Relaxed structures: GeAs2S2Te2

Hydrostatic pressure was applied to GeAs2S2Te2. The atoms and the lattice relaxed at each pressure.

GeAs2S2Te2 (Cm), unstable to distortion according to a learned potential, relaxed in PBEsol (VASP) (doubtful: the result may have an error that comes from the set-up or the analysis):
{"group": "Cm", "cell": {"a": 12.997, "b": 5.493, "c": 11.199, "beta": 116.63}, "sites": [["As", "2a", 0.0214, 0.5, 0.7126], ["As", "2a", 0.0383, 0.5, 0.2605], ["As", "2a", 0.2255, 0, 0.4013], ["As", "2a", 0.2383, 0, 0.8973], ["Ge", "2a", 0.0119, 0, 0.5005], ["Ge", "2a", 0.0331, 0, 0.0417], ["S", "2a", 0.0252, 0, 0.2577], ["S", "2a", 0.2148, 0, 0.5979], ["S", "2a", 0.2283, 0.5, 0.3666], ["S", "2a", 0.4766, 0, 0.4925], ["Te", "2a", 0.2484, 0.5, 0.8382], ["Te", "2a", 0.2605, 0, 0.1427], ["Te", "2a", 0.4858, 0, 0.9947], ["Te", "2a", 0.492, 0.5, 0.7458]]}

GeAs2S2Te2 (Cm), unstable to distortion according to a learned potential, relaxed in LDA (CP2K) (doubtful: the result may have an error that comes from the set-up or the analysis):
{"group": "Cm", "cell": {"a": 12.735, "b": 5.466, "c": 11.116, "beta": 116.23}, "sites": [["As", "2a", 0.0153, 0.5, 0.713], ["As", "2a", 0.0398, 0.5, 0.2648], ["As", "2a", 0.231, 0, 0.4005], ["As", "2a", 0.2383, 0, 0.8951], ["Ge", "2a", 0.015, 0, 0.5018], ["Ge", "2a", 0.0314, 0, 0.0458], ["S", "2a", 0.0235, 0, 0.2592], ["S", "2a", 0.2193, 0, 0.599], ["S", "2a", 0.2328, 0.5, 0.3668], ["S", "2a", 0.4746, 0, 0.4914], ["Te", "2a", 0.2448, 0.5, 0.8333], ["Te", "2a", 0.2599, 0, 0.1414], ["Te", "2a", 0.4864, 0.5, 0.7417], ["Te", "2a", 0.4879, 0, 0.9962]]}

GeAs2S2Te2 (Cm), at 2 GPa, relaxed in PBEsol (VASP) (doubtful: the result may have an error that comes from the set-up or the analysis):
{"group": "Cm", "cell": {"a": 12.541, "b": 5.439, "c": 10.975, "beta": 116.64}, "sites": [["As", "2a", 0.012, 0.5, 0.7141], ["As", "2a", 0.0393, 0.5, 0.2642], ["As", "2a", 0.2335, 0, 0.401], ["As", "2a", 0.2379, 0, 0.8928], ["Ge", "2a", 0.0132, 0, 0.4992], ["Ge", "2a", 0.027, 0, 0.038], ["S", "2a", 0.0204, 0, 0.2583], ["S", "2a", 0.2244, 0, 0.604], ["S", "2a", 0.2374, 0.5, 0.3709], ["S", "2a", 0.4774, 0, 0.4899], ["Te", "2a", 0.246, 0.5, 0.8408], ["Te", "2a", 0.262, 0, 0.1431], ["Te", "2a", 0.4798, 0.5, 0.7404], ["Te", "2a", 0.4897, 0, 0.9933]]}

GeAs2S2Te2 (Cm), at 2 GPa, relaxed in LDA (CP2K) (doubtful: the result may have an error that comes from the set-up or the analysis):
{"group": "Cm", "cell": {"a": 12.369, "b": 5.418, "c": 10.918, "beta": 116.17}, "sites": [["As", "2a", 0.2603, 0.5, 0.1087], ["As", "2a", 0.2632, 0.5, 0.6003], ["As", "2a", 0.4604, 0, 0.7319], ["As", "2a", 0.4914, 0, 0.284], ["Ge", "2a", 0.4745, 0.5, 0.9585], ["Ge", "2a", 0.4846, 0.5, 0.4993], ["S", "2a", 0.0235, 0.5, 0.5097], ["S", "2a", 0.2608, 0, 0.63], ["S", "2a", 0.2743, 0.5, 0.3967], ["S", "2a", 0.4813, 0.5, 0.7409], ["Te", "2a", 0.0077, 0.5, 0.0042], ["Te", "2a", 0.0224, 0, 0.2623], ["Te", "2a", 0.2395, 0.5, 0.8594], ["Te", "2a", 0.2561, 0, 0.164]]}

GeAs2S2Te2 (Cm), at 4 GPa, relaxed in PBEsol (VASP) (doubtful: the result may have an error that comes from the set-up or the analysis):
{"group": "Cm", "cell": {"a": 12.238, "b": 5.395, "c": 10.816, "beta": 116.44}, "sites": [["As", "2a", 0.0064, 0.5, 0.7178], ["As", "2a", 0.0389, 0.5, 0.268], ["As", "2a", 0.2389, 0, 0.4002], ["As", "2a", 0.2393, 0, 0.8888], ["Ge", "2a", 0.0128, 0, 0.4983], ["Ge", "2a", 0.0221, 0, 0.0353], ["S", "2a", 0.0163, 0, 0.2585], ["S", "2a", 0.2288, 0, 0.6066], ["S", "2a", 0.2427, 0.5, 0.3733], ["S", "2a", 0.4793, 0, 0.4893], ["Te", "2a", 0.2449, 0.5, 0.8409], ["Te", "2a", 0.2622, 0, 0.1414], ["Te", "2a", 0.4731, 0.5, 0.7373], ["Te", "2a", 0.4944, 0, 0.9942]]}

GeAs2S2Te2 (Cm), at 4 GPa, relaxed in LDA (CP2K) (doubtful: the result may have an error that comes from the set-up or the analysis):
{"group": "Cm", "cell": {"a": 12.072, "b": 5.377, "c": 10.767, "beta": 115.91}, "sites": [["As", "2a", 0.2567, 0.5, 0.1126], ["As", "2a", 0.2572, 0.5, 0.6014], ["As", "2a", 0.4619, 0, 0.7271], ["As", "2a", 0.4962, 0, 0.2767], ["Ge", "2a", 0.4811, 0.5, 0.9621], ["Ge", "2a", 0.4852, 0.5, 0.5009], ["S", "2a", 0.0213, 0.5, 0.5092], ["S", "2a", 0.2567, 0, 0.6275], ["S", "2a", 0.2708, 0.5, 0.3953], ["S", "2a", 0.4868, 0.5, 0.7413], ["Te", "2a", 0.0012, 0.5, 0.0019], ["Te", "2a", 0.0275, 0, 0.2652], ["Te", "2a", 0.2406, 0.5, 0.8627], ["Te", "2a", 0.2568, 0, 0.1662]]}

GeAs2S2Te2 (Cm), at 6 GPa, relaxed in PBEsol (VASP):
{"group": "Cm", "cell": {"a": 11.498, "b": 5.386, "c": 10.698, "beta": 114.31}, "sites": [["As", "2a", 0.0133, 0.5, 0.2651], ["As", "2a", 0.2454, 0.5, 0.1196], ["As", "2a", 0.2491, 0.5, 0.6057], ["As", "2a", 0.4701, 0, 0.7229], ["Ge", "2a", 0.0105, 0, 0.9712], ["Ge", "2a", 0.4985, 0.5, 0.5069], ["S", "2a", 0.015, 0.5, 0.5008], ["S", "2a", 0.2507, 0, 0.6157], ["S", "2a", 0.2685, 0.5, 0.4], ["S", "2a", 0.4969, 0.5, 0.7408], ["Te", "2a", 0.011, 0, 0.2519], ["Te", "2a", 0.2459, 0.5, 0.8757], ["Te", "2a", 0.26, 0, 0.1917], ["Te", "2a", 0.465, 0, 0.982]]}

GeAs2S2Te2 (Cm), at 6 GPa, relaxed in LDA (CP2K):
{"group": "Cm", "cell": {"a": 11.543, "b": 5.367, "c": 10.675, "beta": 114.95}, "sites": [["As", "2a", 0.0081, 0.5, 0.2632], ["As", "2a", 0.2477, 0.5, 0.1185], ["As", "2a", 0.2498, 0.5, 0.6057], ["As", "2a", 0.4686, 0, 0.7203], ["Ge", "2a", 0.0059, 0, 0.9674], ["Ge", "2a", 0.4935, 0.5, 0.5052], ["S", "2a", 0.016, 0.5, 0.503], ["S", "2a", 0.2518, 0, 0.6178], ["S", "2a", 0.2687, 0.5, 0.3994], ["S", "2a", 0.4979, 0.5, 0.7425], ["Te", "2a", 0.0156, 0, 0.2588], ["Te", "2a", 0.2466, 0.5, 0.8744], ["Te", "2a", 0.2583, 0, 0.1887], ["Te", "2a", 0.4714, 0, 0.9849]]}
